Relaxed structures: NbMoCo6

In NbMoCo6 at 2.5 GPa, every Co atom was replaced by Al, Ni or Ir. Each began in the structure of NbMoCo6, and the atoms and the lattice relaxed at 2.5 GPa within its symmetry.

NbMoAl6 (P-6m2), at 2.5 GPa, relaxed in PBEsol (VASP):
{"group": "P-6m2", "cell": {"a": 5.519, "c": 4.558}, "sites": [["Al", "3j", 0.1669, 0.3337, 0], ["Al", "3k", 0.004, 0.502, 0.5], ["Mo", "1b", 0, 0, 0.5], ["Nb", "1e", "2/3", "1/3", 0]]}

NbMoNi6 (P-6m2), at 2.5 GPa, relaxed in PBEsol (VASP):
{"group": "P-6m2", "cell": {"a": 5.023, "c": 4.226}, "sites": [["Mo", "1b", 0, 0, 0.5], ["Nb", "1e", "2/3", "1/3", 0], ["Ni", "3j", 0.1668, 0.3335, 0], ["Ni", "3k", 0.0084, 0.5042, 0.5]]}

NbMoIr6 (P-6m2), at 2.5 GPa, relaxed in PBEsol (VASP):
{"group": "P-6m2", "cell": {"a": 5.489, "c": 4.393}, "sites": [["Ir", "3j", 0.1663, 0.3325, 0], ["Ir", "3k", 0.006, 0.503, 0.5], ["Mo", "1b", 0, 0, 0.5], ["Nb", "1e", "2/3", "1/3", 0]]}
